Relaxed structures: BaCaAg2P2

In BaCaAg2P2, every Ag atom was replaced by Li or Au. Each began in the structure of BaCaAg2P2, and the atoms and the lattice relaxed within its symmetry.

BaCaAg2P2 (P-3m1), relaxed in PBEsol (Quantum ESPRESSO):
{"group": "P-3m1", "cell": {"a": 4.359, "c": 8.191}, "sites": [["Ag", "2d", "1/3", "2/3", 0.284], ["Ba", "1a", 0, 0, 0], ["Ca", "1b", 0, 0, 0.5], ["P", "2d", "1/3", "2/3", 0.7284]]}

BaCaLi2P2 (P-3m1), relaxed in PBEsol (Quantum ESPRESSO):
{"group": "P-3m1", "cell": {"a": 4.389, "c": 7.683}, "sites": [["Ba", "1a", 0, 0, 0], ["Ca", "1b", 0, 0, 0.5], ["Li", "2d", "1/3", "2/3", 0.3225], ["P", "2d", "1/3", "2/3", 0.7151]]}

BaCaAu2P2 (P-3m1), held on the lattice of BaCaAg2P2, relaxed in PBEsol (Quantum ESPRESSO):
{"group": "P-3m1", "cell": {"a": 4.359, "c": 8.191}, "sites": [["Au", "2d", "1/3", "2/3", 0.2813], ["Ba", "1a", 0, 0, 0], ["Ca", "1b", 0, 0, 0.5], ["P", "2d", "1/3", "2/3", 0.7303]]}
